Relaxed structures from a DFT study of As on Zr's site in ZrO2 (Pca21)

They can include metastable forms and reference structures, such as a clean host or a free molecule. Learned potentials proposed many of the starting structures, and made any amorphous part.

A periodic cell (AsO64Zr31, charge +1), relaxed in r2SCAN:
96
Lattice="10.5722 0 0 5.2861 -10.1442 0 5.2861 0 -10.1948" pbc="T T T"
Zr 16.001 -8.949 -10.18
Zr 13.393 -6.216 -10.161
Zr 18.65 -6.325 -10.141
Zr 8.106 -1.247 -10.14
As 10.946 -8.841 -10.022
O 20.158 -9.839 -9.169
O 6.768 -0.046 -8.969
O 14.704 -9.975 -8.902
O 12.022 -5.235 -8.881
O 17.311 -5.246 -8.907
O 9.385 -4.875 -8.887
O 14.658 -4.857 -8.902
O 12.082 -0.131 -8.895
O 11.272 -7.944 -8.453
O 16.588 -7.904 -8.393
O 13.945 -7.238 -8.356
O 6.063 -2.818 -8.432
O 11.337 -2.833 -8.436
O 8.673 -2.182 -8.365
O 13.966 -2.106 -8.364
O 8.652 -7.224 -8.323
Zr 5.169 -1.148 -7.715
Zr 13.14 -8.936 -7.616
Zr 18.348 -8.902 -7.631
Zr 10.423 -6.211 -7.603
Zr 15.712 -6.231 -7.623
Zr 7.784 -3.888 -7.628
Zr 13.076 -3.831 -7.628
Zr 10.472 -1.18 -7.631
O 9.177 -9.941 -6.457
O 14.46 -9.954 -6.373
O 6.501 -5.239 -6.352
O 6.533 -0.176 -6.41
O 11.791 -5.216 -6.347
O 9.147 -4.89 -6.348
O 14.429 -4.872 -6.347
O 11.809 -0.169 -6.332
O 12.485 -7.922 -5.871
O 4.591 -2.163 -5.862
O 9.873 -2.198 -5.861
O 7.218 -7.944 -5.832
O 9.86 -7.268 -5.821
O 15.144 -7.275 -5.831
O 7.214 -2.878 -5.838
O 12.498 -2.843 -5.843
Zr 10.736 -8.973 -5.114
Zr 16.018 -8.962 -5.077
Zr 8.089 -6.26 -5.076
Zr 13.381 -6.249 -5.084
Zr 5.436 -3.853 -5.088
Zr 10.734 -3.859 -5.051
Zr 8.1 -1.189 -5.113
Zr 13.394 -1.165 -5.11
O 14.643 -9.968 -3.858
O 9.335 -9.948 -3.839
O 6.701 -5.268 -3.802
O 12.018 -5.264 -3.802
O 9.364 -4.927 -3.81
O 14.658 -4.906 -3.795
O 6.697 -0.21 -3.833
O 12.005 -0.22 -3.733
O 8.67 -2.262 -3.366
O 11.26 -7.955 -3.312
O 6.007 -7.944 -3.292
O 13.943 -7.289 -3.272
O 6.003 -2.884 -3.274
O 11.286 -2.899 -3.252
O 3.363 -2.24 -3.339
O 8.6 -7.277 -3.237
Zr 13.022 -8.978 -2.561
Zr 5.139 -6.289 -2.556
Zr 7.775 -3.899 -2.56
Zr 5.081 -1.201 -2.563
Zr 7.718 -8.955 -2.509
Zr 10.411 -6.276 -2.543
Zr 13.057 -3.908 -2.54
Zr 10.344 -1.173 -2.507
O 8.859 -0.074 -1.452
O 9 -10.045 -1.264
O 11.779 -5.269 -1.253
O 9.143 -4.899 -1.261
O 6.175 -10.065 -1.166
O 6.503 -5.323 -1.243
O 3.862 -5.054 -1.235
O 6.338 -0.179 -1.245
O 7.201 -2.901 -0.763
O 1.906 -2.832 -0.785
O 4.53 -2.281 -0.765
O 12.487 -7.952 -0.746
O 9.802 -7.305 -0.749
O 9.837 -2.244 -0.734
O 4.655 -7.583 -0.625
O 7.187 -8.008 -0.546
Zr 5.457 -3.918 -0.007
Zr 10.738 -3.89 -0.023
Zr 8.05 -1.21 -0.028

A periodic cell (AsO64Zr31, charge -1), relaxed in r2SCAN:
96
Lattice="10.5722 0 0 5.2861 -10.1442 0 5.2861 0 -10.1948" pbc="T T T"
Zr 13.394 -6.219 -10.186
Zr 18.645 -6.248 -10.176
Zr 16.026 -3.88 -10.189
As 10.845 -8.613 -10.132
O 19.814 -9.969 -8.875
O 14.629 -9.95 -8.933
O 17.278 -5.264 -8.901
O 11.994 -5.247 -8.911
O 9.348 -4.856 -8.91
O 14.64 -4.9 -8.912
O 6.749 -0.229 -8.866
O 11.946 -0.198 -8.943
O 11.282 -7.898 -8.453
O 16.564 -7.951 -8.371
O 13.921 -7.271 -8.374
O 5.982 -2.883 -8.356
O 11.282 -2.882 -8.382
O 8.646 -2.194 -8.35
O 13.932 -2.223 -8.381
O 8.627 -7.228 -8.339
Zr 13.057 -8.991 -7.664
Zr 18.342 -8.978 -7.684
Zr 10.402 -1.184 -7.68
Zr 5.111 -1.127 -7.705
Zr 15.693 -6.265 -7.637
Zr 10.376 -6.201 -7.632
Zr 7.749 -3.866 -7.649
Zr 13.05 -3.876 -7.641
O 14.436 -9.952 -6.391
O 9.154 -9.933 -6.352
O 6.483 -5.253 -6.356
O 11.765 -5.243 -6.351
O 9.129 -4.873 -6.357
O 14.412 -4.889 -6.361
O 6.492 -0.167 -6.362
O 11.799 -0.188 -6.407
O 12.488 -7.937 -5.852
O 7.218 -7.95 -5.819
O 9.865 -7.252 -5.826
O 15.14 -7.257 -5.809
O 7.218 -2.878 -5.815
O 12.503 -2.878 -5.817
O 4.577 -2.181 -5.841
O 9.874 -2.178 -5.832
Zr 10.726 -8.957 -5.098
Zr 16.029 -8.967 -5.126
Zr 8.082 -6.268 -5.092
Zr 13.367 -6.257 -5.088
Zr 5.435 -3.869 -5.107
Zr 10.726 -3.861 -5.07
Zr 8.099 -1.181 -5.106
Zr 13.386 -1.18 -5.118
O 14.643 -9.942 -3.86
O 11.988 -0.162 -3.888
O 9.347 -9.964 -3.814
O 6.711 -5.256 -3.813
O 12.003 -5.253 -3.807
O 9.357 -4.9 -3.814
O 14.646 -4.883 -3.82
O 6.709 -0.193 -3.825
O 5.986 -7.958 -3.258
O 11.276 -7.95 -3.282
O 8.629 -7.275 -3.264
O 5.988 -2.881 -3.275
O 3.348 -2.195 -3.287
O 8.651 -2.219 -3.328
O 13.928 -7.252 -3.243
O 11.276 -2.88 -3.248
Zr 7.745 -9.014 -2.558
Zr 13.059 -8.982 -2.555
Zr 5.141 -6.243 -2.565
Zr 7.771 -3.87 -2.554
Zr 10.401 -6.263 -2.549
Zr 13.048 -3.879 -2.533
Zr 5.123 -1.18 -2.549
Zr 10.411 -1.139 -2.512
O 14.315 -10.091 -1.385
O 1.396 -0.369 -1.398
O 9.177 -9.915 -1.269
O 6.516 -5.254 -1.27
O 11.781 -5.278 -1.263
O 3.864 -4.897 -1.274
O 9.145 -4.869 -1.267
O 6.462 -0.168 -1.279
O 7.198 -7.954 -0.696
O 12.534 -7.958 -0.711
O 9.851 -7.246 -0.719
O 1.968 -2.951 -0.666
O 7.211 -2.868 -0.742
O 4.565 -2.186 -0.737
O 9.879 -2.202 -0.715
O 4.651 -7.158 -0.618
Zr 10.725 -8.959 -0.015
Zr 5.448 -3.875 -0.015
Zr 2.775 -1.159 -0.023
Zr 8.1 -1.149 -0.007

A periodic cell (AsO64Zr31, atomic moments summing to 0.9 μB), relaxed in r2SCAN:
96
Lattice="10.5722 0 0 5.2861 -10.1442 0 5.2861 0 -10.1948" pbc="T T T"
Zr 18.632 -6.272 -10.159
Zr 13.39 -6.218 -10.175
As 10.87 -8.676 -10.009
O 19.932 -9.869 -8.979
O 14.645 -9.95 -8.933
O 17.275 -5.251 -8.902
O 11.99 -5.245 -8.899
O 14.629 -4.877 -8.914
O 9.345 -4.842 -8.905
O 11.998 -0.172 -8.94
O 6.717 -0.122 -8.933
O 11.255 -7.912 -8.419
O 16.564 -7.934 -8.383
O 13.911 -7.25 -8.357
O 5.991 -2.857 -8.379
O 11.285 -2.868 -8.4
O 8.621 -2.156 -8.354
O 13.925 -2.142 -8.366
O 8.62 -7.206 -8.317
Zr 18.34 -8.944 -7.676
Zr 10.419 -1.178 -7.674
Zr 5.129 -1.132 -7.706
Zr 13.097 -8.971 -7.643
Zr 10.373 -6.17 -7.612
Zr 15.694 -6.249 -7.634
Zr 7.753 -3.856 -7.648
Zr 13.052 -3.85 -7.641
O 9.159 -9.934 -6.401
O 14.448 -9.948 -6.388
O 6.485 -5.246 -6.357
O 9.129 -4.869 -6.355
O 14.413 -4.876 -6.361
O 6.512 -0.172 -6.391
O 11.8 -0.176 -6.401
O 11.772 -5.224 -6.349
O 12.492 -7.932 -5.857
O 7.219 -7.949 -5.824
O 15.144 -7.256 -5.813
O 9.864 -7.246 -5.815
O 7.215 -2.88 -5.818
O 12.501 -2.864 -5.828
O 4.585 -2.171 -5.849
O 9.874 -2.181 -5.846
Zr 10.733 -8.956 -5.111
Zr 16.028 -8.964 -5.116
Zr 8.081 -6.266 -5.087
Zr 13.371 -6.249 -5.087
Zr 5.434 -3.866 -5.102
Zr 10.728 -3.855 -5.059
Zr 8.102 -1.189 -5.109
Zr 13.389 -1.173 -5.13
O 14.642 -9.953 -3.863
O 11.994 -0.179 -3.87
O 9.342 -9.958 -3.835
O 6.701 -5.269 -3.808
O 12.007 -5.256 -3.805
O 9.357 -4.909 -3.814
O 14.651 -4.891 -3.811
O 6.705 -0.198 -3.839
O 5.99 -7.971 -3.253
O 11.271 -7.955 -3.292
O 13.935 -7.266 -3.251
O 5.992 -2.888 -3.273
O 3.35 -2.204 -3.302
O 8.655 -2.231 -3.333
O 8.61 -7.275 -3.243
O 11.285 -2.889 -3.243
Zr 7.738 -9.019 -2.552
Zr 13.056 -8.986 -2.566
Zr 5.142 -6.265 -2.565
Zr 7.772 -3.882 -2.559
Zr 5.115 -1.187 -2.566
Zr 10.398 -6.273 -2.549
Zr 13.057 -3.892 -2.531
Zr 10.408 -1.146 -2.52
O 14.313 -10.091 -1.391
O 9.16 -9.946 -1.278
O 6.512 -5.291 -1.258
O 11.775 -5.285 -1.26
O 3.867 -4.976 -1.26
O 9.142 -4.88 -1.265
O 1.323 -0.31 -1.349
O 6.455 -0.182 -1.283
O 4.553 -2.215 -0.755
O 12.515 -7.958 -0.724
O 9.815 -7.271 -0.723
O 1.967 -2.941 -0.687
O 7.213 -2.883 -0.743
O 9.869 -2.208 -0.72
O 7.162 -8.019 -0.608
O 4.646 -7.305 -0.576
Zr 10.729 -8.964 -0.019
Zr 5.449 -3.888 -0.019
Zr 10.739 -3.884 -0.011
Zr 2.782 -1.169 -0.033
Zr 8.094 -1.162 -0.037

A periodic cell (AsO128Zr63, charge +1), relaxed in r2SCAN:
192
Lattice="0 10.1442 10.1948 0 10.1442 -10.1948 -10.5722 10.1442 0" pbc="T T T"
O -0.985 10.439 -9.184
O -3.846 15.01 -8.928
O -6.501 15.402 -8.909
O -7.21 18.103 -8.355
O -1.933 13.052 -8.328
Zr -0.122 8.997 -7.724
Zr -2.82 11.371 -7.642
Zr -5.457 14.033 -7.637
Zr -8.091 16.38 -7.636
O -1.403 10.338 -6.476
O -4.071 15.025 -6.371
O -6.722 15.391 -6.358
O -9.326 20.1 -6.412
O -0.693 7.967 -5.869
O -3.368 17.411 -5.855
O -8.66 22.502 -5.878
O -3.363 12.325 -5.827
O -6.002 13.021 -5.806
O -0.713 13.011 -5.838
O -8.641 17.396 -5.828
O -5.994 18.087 -5.825
Zr -2.467 8.968 -5.144
Zr -5.14 11.311 -5.091
Zr -7.781 14.019 -5.087
Zr -2.482 14.024 -5.102
Zr -10.426 16.415 -5.102
Zr -5.125 16.391 -5.096
Zr -7.766 19.087 -5.106
Zr -10.403 21.46 -5.131
O -1.227 10.32 -3.874
O -1.2 5.242 -3.8
O -3.865 9.934 -3.828
O -6.515 10.335 -3.793
O -9.16 15.014 -3.808
O -3.861 15.015 -3.823
O -6.509 15.38 -3.815
O -1.216 15.367 -3.823
O -9.156 20.09 -3.844
O -3.867 20.082 -3.824
O -6.512 20.465 -3.817
O -9.147 25.162 -3.818
O -1.916 18.039 -3.361
O -1.93 7.921 -3.326
O -4.59 12.322 -3.274
O -1.942 13.004 -3.283
O -9.861 17.396 -3.278
O -4.584 17.391 -3.282
O -7.234 18.075 -3.288
O -9.874 22.463 -3.304
O -7.233 23.158 -3.293
O -7.255 13.013 -3.233
Zr -0.138 3.853 -2.564
Zr -5.458 8.938 -2.55
Zr -0.178 8.948 -2.58
Zr -2.819 11.314 -2.565
Zr -0.164 14.01 -2.557
Zr -8.095 16.386 -2.553
Zr -2.803 16.386 -2.57
Zr -5.465 19.092 -2.554
Zr -8.103 21.461 -2.563
Zr -2.784 6.227 -2.535
Zr -8.13 11.33 -2.504
Zr -5.457 14.017 -2.55
O -1.694 20.223 -1.46
O -4.102 9.952 -1.269
O -1.445 10.298 -1.3
O -4.083 15.007 -1.267
O -6.709 15.394 -1.265
O -1.44 15.379 -1.275
O -9.387 20.081 -1.276
O -4.195 20.116 -1.255
O -6.773 20.46 -1.261
O -9.361 25.185 -1.271
O -1.413 5.085 -1.243
O -6.802 10.268 -1.248
O -9.35 14.968 -1.247
O -0.737 7.885 -0.781
O -3.376 17.406 -0.772
O -8.673 27.629 -0.795
O -3.338 7.231 -0.73
O -5.984 7.934 -0.708
O -3.364 12.329 -0.733
O -6.047 12.982 -0.739
O -0.721 13.011 -0.733
O -8.646 17.376 -0.729
O -0.742 18.041 -0.744
O -6.024 18.075 -0.735
O -8.656 22.486 -0.747
O -3.359 22.463 -0.731
O -6.013 23.167 -0.744
O -0.62 2.549 -0.635
O -8.659 12.272 -0.542
Zr -2.494 3.814 0.042
Zr -5.116 6.224 -0.015
Zr -2.484 8.944 -0.015
Zr -5.122 11.322 0.004
Zr -2.489 14.026 -0.005
Zr -7.745 14.065 0.033
Zr -10.404 16.38 -0.001
Zr -5.122 16.399 -0.017
Zr -7.781 19.083 -0.001
Zr -2.524 19.089 -0.036
Zr -10.412 21.467 -0.013
Zr -5.16 21.474 0.001
Zr -7.775 24.172 -0.009
Zr -10.419 26.539 -0.021
Zr -7.735 8.904 0.055
As -10.194 11.439 0.166
O -9.09 10.086 1.221
O -1.198 5.25 1.29
O -3.836 9.954 1.277
O -6.45 10.321 1.307
O -1.21 10.32 1.251
O -9.137 15.027 1.303
O -3.842 15.053 1.284
O -6.491 15.401 1.279
O -1.209 15.433 1.286
O -9.137 20.106 1.284
O -3.803 20.148 1.279
O -6.488 20.458 1.289
O -9.144 25.181 1.282
O -9.875 12.331 1.736
O -4.568 7.248 1.807
O -1.921 7.942 1.797
O -4.565 12.35 1.802
O -7.209 13.046 1.847
O -1.927 13.035 1.818
O -9.85 17.415 1.796
O -4.538 17.443 1.786
O -7.206 18.089 1.829
O -1.902 18.183 1.828
O -9.861 22.48 1.817
O -4.578 22.502 1.818
O -7.217 23.158 1.812
O -9.81 27.608 1.765
Zr -2.8 6.253 2.539
Zr -0.156 8.962 2.533
Zr -2.793 11.333 2.535
Zr -0.161 14.031 2.543
Zr -2.784 16.435 2.54
Zr -0.161 3.921 2.572
Zr -5.402 8.942 2.559
Zr -8.003 11.34 2.572
Zr -5.421 14.046 2.558
Zr -8.089 16.415 2.566
Zr -5.435 19.104 2.553
Zr -8.088 21.472 2.55
O -1.429 5.25 3.827
O -4.058 9.969 3.821
O -6.693 10.322 3.84
O -1.418 10.332 3.795
O -9.366 15.047 3.843
O -4.059 15.05 3.828
O -6.705 15.406 3.83
O -1.43 15.407 3.835
O -4.065 20.108 3.823
O -6.711 20.473 3.838
O -9.363 25.179 3.831
O -9.353 20.093 3.855
O -0.716 7.944 4.325
O -3.353 12.343 4.363
O -6.002 13.014 4.357
O -0.706 13.021 4.368
O -8.638 17.414 4.379
O -3.355 17.423 4.351
O -5.991 18.101 4.373
O -8.635 22.475 4.364
Zr -2.475 8.96 5.074
Zr -5.123 11.325 5.1
Zr -7.766 14.039 5.091
Zr -2.474 14.028 5.101
Zr -10.425 16.423 5.119
Zr -5.118 16.407 5.106
Zr -7.769 19.109 5.115
Zr -10.414 21.468 5.091
O -1.211 10.324 6.324
O -3.844 15.029 6.378
O -6.5 15.392 6.369
O -9.138 20.072 6.467
O -4.596 12.34 6.901
O -1.911 13.013 6.934
O -9.871 17.403 6.916
O -4.561 17.386 6.94
O -7.194 18.07 6.898
O -9.84 22.486 6.893
Zr -2.828 11.317 7.631
Zr -5.455 14.03 7.637
Zr -8.105 16.399 7.623
Zr -0.229 8.973 7.676
O -4.074 15.006 8.923
O -6.728 15.407 8.926
O -9.676 20.371 9.02

A periodic cell (AsO128Zr63, charge -1), relaxed in r2SCAN:
192
Lattice="0 10.1442 10.1948 0 10.1442 -10.1948 -10.5722 10.1442 0" pbc="T T T"
O -1.339 10.303 -8.864
O -3.86 15.04 -8.917
O -6.496 15.397 -8.925
O -9.083 20.048 -8.853
O -7.187 18.076 -8.351
O -1.942 13.065 -8.338
Zr -0.168 9.012 -7.703
Zr -2.796 11.31 -7.68
Zr -8.093 16.409 -7.655
Zr -5.448 14.034 -7.65
O -4.072 15.034 -6.371
O -6.714 15.403 -6.367
O -9.363 20.122 -6.358
O -1.415 10.354 -6.346
O -8.663 22.508 -5.874
O -0.705 7.966 -5.829
O -3.35 12.332 -5.808
O -5.991 13.028 -5.821
O -0.705 13.04 -5.837
O -8.628 17.404 -5.809
O -3.36 17.416 -5.835
O -5.99 18.108 -5.809
Zr -2.466 8.961 -5.111
Zr -5.111 11.33 -5.11
Zr -7.763 14.028 -5.094
Zr -2.486 14.029 -5.104
Zr -10.415 16.419 -5.116
Zr -5.125 16.403 -5.102
Zr -7.773 19.108 -5.105
Zr -10.414 21.48 -5.104
O -1.208 5.267 -3.822
O -3.856 9.96 -3.829
O -6.504 10.329 -3.827
O -1.213 10.332 -3.814
O -9.148 15.028 -3.819
O -3.858 15.032 -3.823
O -6.504 15.407 -3.819
O -1.209 15.388 -3.82
O -9.145 20.109 -3.822
O -3.862 20.087 -3.828
O -6.505 20.483 -3.827
O -9.138 25.186 -3.814
O -1.931 7.955 -3.275
O -4.577 12.331 -3.27
O -7.221 13.026 -3.258
O -1.931 13.02 -3.281
O -9.864 17.408 -3.276
O -4.586 17.404 -3.272
O -7.23 18.109 -3.273
O -1.914 18.058 -3.339
O -9.861 22.489 -3.283
O -7.227 23.173 -3.289
Zr -0.14 3.905 -2.571
Zr -2.8 6.256 -2.551
Zr -5.439 8.966 -2.558
Zr -0.16 8.962 -2.558
Zr -8.098 11.273 -2.561
Zr -2.8 11.326 -2.56
Zr -5.452 14.028 -2.555
Zr -0.158 14.04 -2.552
Zr -8.088 16.406 -2.562
Zr -2.799 16.41 -2.557
Zr -5.452 19.109 -2.557
Zr -8.092 21.479 -2.558
O -1.559 20.329 -1.39
O -1.425 5.255 -1.272
O -4.046 9.95 -1.278
O -1.421 10.333 -1.277
O -6.646 10.382 -1.271
O -9.33 15.04 -1.279
O -4.068 15.024 -1.27
O -6.699 15.427 -1.273
O -1.429 15.402 -1.273
O -9.364 20.107 -1.28
O -4.133 20.136 -1.278
O -6.738 20.476 -1.278
O -9.357 25.16 -1.268
O -3.347 7.259 -0.726
O -5.987 7.961 -0.747
O -0.709 7.953 -0.73
O -8.658 12.338 -0.694
O -3.351 12.337 -0.731
O -6.002 13.047 -0.712
O -0.714 13.024 -0.733
O -8.644 17.413 -0.736
O -3.358 17.417 -0.745
O -6.003 18.105 -0.723
O -0.69 18.083 -0.715
O -8.638 22.481 -0.727
O -3.316 22.477 -0.713
O -5.996 23.172 -0.744
O -8.592 27.48 -0.66
O -0.61 3.01 -0.602
Zr -2.497 3.894 0.018
Zr -5.132 6.264 -0.013
Zr -7.778 8.984 -0.02
Zr -2.481 8.964 -0.014
Zr -5.113 11.331 -0.015
Zr -2.479 14.039 -0.005
Zr -7.737 14.078 0.008
Zr -10.407 16.4 -0.015
Zr -5.105 16.415 -0.013
Zr -7.775 19.11 -0.015
Zr -2.475 19.136 0.002
Zr -10.413 21.478 -0.013
Zr -5.142 21.479 -0.007
Zr -7.768 24.186 -0.01
Zr -10.401 26.549 0.013
As -10.285 11.697 0.051
O -1.221 5.296 1.289
O -3.857 9.962 1.267
O -6.483 10.331 1.276
O -1.22 10.338 1.262
O -9.147 15.048 1.279
O -3.86 15.029 1.277
O -6.505 15.414 1.274
O -1.211 15.383 1.279
O -9.153 20.107 1.258
O -3.919 20.088 1.264
O -6.524 20.487 1.267
O -9.14 25.156 1.289
O -9.853 12.396 1.722
O -4.568 7.268 1.81
O -1.94 7.968 1.818
O -4.576 12.34 1.829
O -7.218 13.026 1.811
O -1.933 13.022 1.826
O -9.862 17.419 1.805
O -4.582 17.4 1.827
O -7.228 18.109 1.82
O -1.915 18.051 1.812
O -9.868 22.476 1.822
O -4.572 22.489 1.811
O -7.214 23.169 1.815
O -9.865 27.541 1.846
Zr -2.811 6.273 2.545
Zr -5.446 8.954 2.541
Zr -0.162 8.97 2.523
Zr -8.074 11.299 2.532
Zr -2.807 11.329 2.538
Zr -5.452 14.033 2.545
Zr -8.098 16.417 2.55
Zr -2.799 16.398 2.545
Zr -5.449 19.111 2.527
Zr -8.093 21.474 2.53
Zr -0.188 3.942 2.56
Zr -0.157 14.033 2.55
O -1.435 5.273 3.833
O -4.069 9.967 3.819
O -6.716 10.331 3.819
O -1.418 10.338 3.805
O -4.078 15.022 3.836
O -9.374 15.059 3.834
O -6.723 15.405 3.823
O -1.431 15.401 3.83
O -9.351 20.107 3.791
O -4.056 20.098 3.813
O -6.702 20.483 3.815
O -9.361 25.178 3.834
O -0.703 7.958 4.34
O -3.343 12.334 4.381
O -6.004 13.024 4.368
O -0.707 13.037 4.387
O -8.64 17.42 4.37
O -3.346 17.404 4.376
O -5.989 18.098 4.36
O -8.635 22.488 4.358
Zr -2.466 8.962 5.086
Zr -5.121 11.332 5.09
Zr -7.778 14.041 5.088
Zr -2.477 14.031 5.106
Zr -10.417 16.43 5.124
Zr -5.122 16.405 5.093
Zr -7.76 19.112 5.078
Zr -10.407 21.467 5.074
O -1.212 10.343 6.339
O -9.147 20.137 6.302
O -3.852 15.034 6.38
O -6.497 15.406 6.369
O -4.585 12.341 6.907
O -9.857 17.416 6.939
O -4.571 17.408 6.92
O -7.211 18.101 6.904
O -9.862 22.478 6.939
O -1.92 13.04 6.962
Zr -2.805 11.31 7.633
Zr -5.448 14.038 7.631
Zr -0.155 9.005 7.691
Zr -8.092 16.419 7.657
O -9.149 19.912 8.789
O -4.074 15.032 8.924
O -6.705 15.399 8.916

A periodic cell (AsO128Zr63, atomic moments summing to 0.9 μB), relaxed in r2SCAN:
192
Lattice="0 10.1442 10.1948 0 10.1442 -10.1948 -10.5722 10.1442 0" pbc="T T T"
O -1.209 10.422 -8.971
O -3.868 15.034 -8.917
O -6.504 15.408 -8.917
O -9.126 20.158 -8.926
O -1.955 13.083 -8.309
O -7.226 18.114 -8.346
Zr -0.151 9.007 -7.705
Zr -2.8 11.34 -7.668
Zr -5.456 14.037 -7.643
Zr -8.091 16.409 -7.648
O -1.413 10.345 -6.397
O -4.075 15.032 -6.368
O -6.72 15.399 -6.362
O -9.342 20.109 -6.386
O -8.656 22.502 -5.868
O -0.696 7.97 -5.84
O -3.353 12.328 -5.813
O -5.996 13.028 -5.809
O -0.707 13.036 -5.826
O -8.632 17.397 -5.805
O -3.364 17.414 -5.838
O -5.993 18.098 -5.818
Zr -2.466 8.964 -5.124
Zr -5.12 11.324 -5.105
Zr -7.771 14.023 -5.088
Zr -2.49 14.025 -5.098
Zr -10.419 16.416 -5.108
Zr -5.127 16.397 -5.097
Zr -7.768 19.095 -5.102
Zr -10.408 21.474 -5.116
O -1.202 5.254 -3.809
O -3.859 9.95 -3.832
O -6.51 10.327 -3.821
O -1.218 10.327 -3.839
O -9.158 15.014 -3.809
O -3.861 15.023 -3.818
O -6.508 15.394 -3.814
O -1.211 15.38 -3.818
O -9.149 20.1 -3.834
O -3.859 20.085 -3.826
O -6.504 20.472 -3.824
O -9.136 25.179 -3.809
O -1.93 7.939 -3.294
O -4.585 12.324 -3.268
O -1.937 13.014 -3.278
O -9.862 17.398 -3.27
O -4.585 17.399 -3.272
O -7.229 18.092 -3.275
O -1.914 18.053 -3.339
O -9.864 22.476 -3.29
O -7.224 23.164 -3.29
O -7.242 13.021 -3.233
Zr -0.135 3.878 -2.568
Zr -5.438 8.956 -2.561
Zr -0.166 8.956 -2.569
Zr -2.805 11.319 -2.563
Zr -0.16 14.026 -2.552
Zr -8.091 16.394 -2.557
Zr -2.798 16.402 -2.56
Zr -5.452 19.103 -2.556
Zr -8.093 21.469 -2.56
Zr -2.788 6.242 -2.539
Zr -8.109 11.263 -2.549
Zr -5.461 14.019 -2.549
O -1.545 20.336 -1.39
O -1.414 5.168 -1.256
O -4.049 9.941 -1.278
O -1.423 10.319 -1.288
O -6.661 10.356 -1.271
O -9.337 14.993 -1.259
O -4.077 15.018 -1.264
O -6.706 15.413 -1.266
O -1.43 15.395 -1.27
O -9.366 20.091 -1.283
O -4.128 20.124 -1.275
O -6.738 20.47 -1.274
O -9.358 25.157 -1.268
O -0.721 7.921 -0.752
O -3.339 7.242 -0.722
O -5.987 7.955 -0.739
O -3.361 12.336 -0.734
O -6.039 13.019 -0.711
O -0.719 13.018 -0.73
O -8.642 17.391 -0.728
O -3.357 17.419 -0.748
O -6.005 18.096 -0.726
O -0.699 18.079 -0.717
O -8.641 22.477 -0.733
O -3.328 22.471 -0.714
O -5.999 23.167 -0.739
O -8.595 27.494 -0.677
O -0.629 2.844 -0.558
O -8.698 12.26 -0.597
Zr -2.51 3.868 0.038
Zr -5.132 6.252 -0.017
Zr -7.772 8.976 -0.027
Zr -2.481 8.957 -0.016
Zr -5.112 11.319 -0.014
Zr -2.483 14.036 -0.002
Zr -7.743 14.066 0.02
Zr -10.405 16.389 -0.009
Zr -5.11 16.408 -0.013
Zr -7.773 19.098 -0.011
Zr -2.476 19.131 -0.025
Zr -10.41 21.472 -0.016
Zr -5.139 21.475 -0.006
Zr -7.772 24.179 -0.006
Zr -10.399 26.545 -0.001
As -10.276 11.625 0.197
O -1.226 5.295 1.292
O -3.856 9.96 1.267
O -6.485 10.333 1.282
O -1.219 10.332 1.255
O -9.156 15.03 1.294
O -3.853 15.042 1.283
O -6.509 15.4 1.271
O -1.215 15.416 1.286
O -9.146 20.107 1.26
O -3.862 20.112 1.27
O -6.506 20.474 1.271
O -9.144 25.169 1.29
O -4.581 7.265 1.809
O -1.942 7.966 1.817
O -4.58 12.343 1.82
O -9.888 12.371 1.778
O -7.232 13.035 1.837
O -1.933 13.031 1.827
O -9.862 17.415 1.802
O -4.569 17.413 1.815
O -7.22 18.1 1.825
O -1.924 18.146 1.832
O -9.867 22.479 1.819
O -4.574 22.494 1.816
O -7.216 23.169 1.817
O -9.857 27.57 1.828
Zr -2.818 6.274 2.544
Zr -5.441 8.953 2.544
Zr -0.162 8.968 2.523
Zr -2.805 11.331 2.536
Zr -0.158 14.037 2.55
Zr -2.793 16.422 2.543
Zr -5.438 19.111 2.534
Zr -8.092 21.473 2.533
Zr -0.197 3.969 2.583
Zr -8.035 11.309 2.557
Zr -5.441 14.038 2.553
Zr -8.098 16.416 2.556
O -1.437 5.273 3.836
O -4.066 9.968 3.818
O -6.704 10.33 3.83
O -1.416 10.339 3.8
O -4.068 15.036 3.831
O -9.374 15.059 3.846
O -6.717 15.406 3.825
O -1.432 15.409 3.835
O -9.35 20.104 3.796
O -4.057 20.105 3.814
O -6.702 20.482 3.817
O -9.363 25.181 3.836
O -0.703 7.957 4.338
O -3.343 12.338 4.375
O -5.999 13.021 4.366
O -0.702 13.038 4.388
O -8.637 17.418 4.373
O -3.347 17.413 4.367
O -5.982 18.1 4.364
O -8.635 22.483 4.362
Zr -2.467 8.96 5.082
Zr -5.115 11.33 5.097
Zr -7.772 14.041 5.094
Zr -2.473 14.032 5.105
Zr -10.417 16.434 5.134
Zr -5.118 16.405 5.1
Zr -7.757 19.111 5.078
Zr -10.409 21.464 5.072
O -1.212 10.336 6.334
O -9.145 20.122 6.317
O -3.845 15.03 6.382
O -6.493 15.399 6.372
O -4.58 12.336 6.909
O -9.855 17.41 6.942
O -4.562 17.395 6.93
O -7.207 18.095 6.906
O -9.858 22.461 6.946
O -1.912 13.029 6.96
Zr -2.8 11.307 7.633
Zr -5.445 14.029 7.635
Zr -0.158 9.002 7.681
Zr -8.087 16.41 7.654
O -9.207 19.952 8.827
O -4.072 15.021 8.927
O -6.706 15.392 8.92
